Ba3Al2GeSi (C2/c)

This crystal was built from Ba3Al2GeSi (Imm2) by rearranging the Si and Ge atoms into a pattern of space group C2/c.

VASP relaxed the cell in r2SCAN, with PBE PAW potentials (Al, Si, Ge_d, Ba_sv_GW), a 520 eV cutoff, Gaussian smearing of 0.1 eV. A copy was also relaxed with PBEsol (GPAW), the machine-learned potential PET-OMat-S and optPBE-vdW (VASP).

Computing times, on virtual CPUs of a shared Intel Xeon server
Method | k-points | One run
r2SCAN (VASP) | 5×5×5 | not given
r2SCAN (GPAW) | 5×5×5 | 4.9 min on 8 CPUs
PBEsol (GPAW) | 5×5×5 | 3.2 min on 4 CPUs
optPBE-vdW (VASP) | 5×5×5 | not given
PET-OMat-S | n/a | under 1 s on 1 CPU
One run is the wall time to compute the 14-atom cell from scratch, at fixed geometry with those k-points, plus any analysis of its bands, orbitals and charges, which differs between methods.

optPBE-vdW is a nonlocal van der Waals functional whose exchange was fitted to molecular dimers. The density of states is a broadened average over interpolated bands, and can be 20% or more from the value at the Fermi level itself. The k-mesh alone can make changes of about 3% in the density of states, so its trend here is hardly resolved.

Monoclinic, C2/c (No. 15), with a = 6.725 Å, b = 19.990 Å, c = 6.725 Å, β = 100.0°
Al 8f (0.252, 0.1851, 0.502)
Si 4e (0, 0.3829, 1/4)
Ge 4e (0, 0.1152, 1/4)
Ba 4e (0, 0.0660, 3/4), 4e (0, 0.5654, 1/4), 4c (1/4, 1/4, 0)

Property | r2SCAN | PBEsol | PET-OMat-S | optPBE-vdW
Formation energy (eV/atom) | −0.525 | −0.438 | −0.412 | −0.509
Volume per atom (Å³) | 31.80 | 30.74 | 32.11 | 31.97
Bulk modulus (GPa) | n/a | n/a | 33 | n/a
Density of states within 0.4 eV of E_F (states/eV per atom) | 0.42 | 0.53 | n/a | 0.49

It has no band gap in r2SCAN, and the states at the Fermi level are mainly Ba d and Al p.

At 0 K, PET-OMat-S finds no imaginary vibration in a supercell of 56 atoms.